Relaxed structures: SrP2

Films of SrP2 with (001) faces were cut to different thicknesses. Each has the bulk's composition, and bare surfaces. The in-plane lattice was held at the bulk's, and all atoms relaxed.

SrP2 (P21/c), relaxed in PBEsol:
{"group": "P2_1/c", "cell": {"a": 6.059, "b": 11.719, "c": 7.371, "beta": 126.52}, "sites": [["P", "4e", 0.1617, 0.697, 0.3366], ["P", "4e", 0.3054, 0.6263, 0.944], ["P", "4e", 0.4346, 0.597, 0.2954], ["Sr", "2a", 0, 0, 0], ["Sr", "4e", 0.2861, 0.1689, 0.6832]]}

The (001) surface of SrP2 (P21/c), 5.9 Å film, relaxed in PBEsol:
18
Lattice="6.0591 0 0 0 11.7192 0 0 0 18.3872" pbc="T T F"
P 5.141 8.476 6.376
P 0.572 7.02 6.759
Sr 3.656 5.925 7.225
P 5.295 10.412 7.273
Sr 2.221 9.567 7.45
P 1.57 3.815 8.217
Sr 5.246 1.345 8.604
P 2.16 1.851 8.828
P 5.635 4.325 8.995
P 5.956 10.184 9.392
P 3.372 7.71 9.56
Sr 0.286 7.205 9.784
P 3.962 9.675 10.17
Sr 3.311 3.707 10.937
P 0.237 4.553 11.114
Sr 1.876 0.065 11.162
P 4.96 1.161 11.628
P 0.391 2.616 12.011

The (001) surface of SrP2 (P21/c), 5.9 Å film, relaxed in r2SCAN:
18
Lattice="6.151 0 0 0 11.9554 0 0 0 18.3872" pbc="T T F"
P 5.185 8.687 6.328
P 0.517 7.233 6.7
Sr 3.738 6.047 7.224
P 5.335 10.605 7.261
Sr 2.227 9.752 7.45
P 1.622 3.851 8.196
Sr 5.34 1.361 8.598
P 2.213 1.883 8.808
P 5.791 4.379 8.995
P 5.976 10.357 9.392
P 3.402 7.861 9.58
Sr 0.276 7.339 9.789
P 3.994 9.829 10.191
Sr 3.389 3.774 10.937
P 0.28 4.627 11.127
Sr 1.878 0.07 11.163
P 5.099 1.255 11.687
P 0.431 2.709 12.06

The (001) surface of SrP2 (P21/c), 8.9 Å film, relaxed in PBEsol:
27
Lattice="6.0591 0 0 0 11.7192 0 0 0 21.3499" pbc="T T F"
P 1.481 7.577 6.68
P 5.298 10.521 6.725
P 5.667 8.368 7.142
Sr 2.305 10.384 7.083
Sr 3.751 5.905 7.762
P 2.113 1.371 7.963
Sr 5.172 1.794 8.407
P 2.295 3.439 8.641
P 0.368 4.541 8.873
P 5.473 10.142 8.899
Sr 0.821 7.499 9.828
P 3.574 9.552 9.883
P 3.81 7.389 10.404
Sr 1.668 0 10.675
P 5.585 4.33 10.946
P 5.821 2.168 11.467
Sr 2.515 4.22 11.522
P 3.922 1.577 12.451
P 2.969 7.178 12.477
P 1.041 8.28 12.709
Sr 4.223 9.925 12.943
P 1.223 10.349 13.387
Sr 5.644 5.815 13.587
P 3.728 3.351 14.208
Sr 1.031 1.335 14.267
P 4.097 1.198 14.625
P 1.855 4.142 14.67

The (001) surface of SrP2 (P21/c), 8.9 Å film, relaxed in r2SCAN:
27
Lattice="6.151 0 0 0 11.9554 0 0 0 21.3499" pbc="T T F"
P 1.555 7.913 6.63
P 5.386 10.766 6.726
P 5.818 8.623 7.086
Sr 2.339 10.77 7.066
Sr 3.819 6.153 7.665
P 2.212 1.571 8.066
Sr 5.295 1.864 8.379
P 2.265 3.742 8.48
P 0.271 4.643 8.882
P 5.564 10.381 8.902
Sr 0.766 7.682 9.871
P 3.658 9.805 9.871
P 3.788 7.619 10.351
Sr 1.693 0 10.675
P 5.75 4.337 10.998
P 5.88 2.15 11.479
Sr 2.621 4.274 11.479
P 3.974 1.574 12.448
P 3.116 7.313 12.467
P 1.122 8.213 12.87
Sr 4.243 10.091 12.971
P 1.175 10.385 13.284
Sr 5.718 5.802 13.685
Sr 1.047 1.185 14.284
P 3.72 3.333 14.264
P 4.152 1.189 14.624
P 1.831 4.042 14.72

The (001) surface of SrP2 (P21/c), 11.9 Å film, relaxed in PBEsol:
36
Lattice="6.0591 0 0 0 11.7192 0 0 0 24.3125" pbc="T T F"
P 1.587 7.502 6.509
P 5.65 8.084 6.893
Sr 2.98 10.189 7.068
P 6.026 10.109 7.605
Sr 3.643 5.802 7.751
P 1.757 1.227 7.941
P 2.169 3.272 8.554
Sr 4.918 1.966 8.786
P 0.414 4.606 8.784
P 5.05 10.637 9.52
Sr 0.798 7.708 9.634
P 3.305 9.407 9.925
P 3.831 7.32 10.372
Sr 1.621 0.035 10.738
P 5.643 4.411 10.895
Sr 2.603 3.879 11.615
P 5.993 2.365 11.661
P 4.221 1.095 11.868
P 2.979 6.955 12.444
P 1.206 8.225 12.652
Sr 4.597 9.738 12.698
P 1.557 10.271 13.417
Sr 5.578 5.894 13.574
P 3.369 1.46 13.94
P 3.895 3.547 14.387
Sr 0.343 1.848 14.678
P 2.149 4.778 14.793
Sr 2.282 7.826 15.526
P 0.726 10.465 15.528
P 5.031 9.132 15.758
P 5.442 7.087 16.371
Sr 3.556 11.662 16.561
P 1.174 4.249 16.708
Sr 4.219 4.33 17.245
P 1.55 2.224 17.42
P 5.613 1.642 17.803
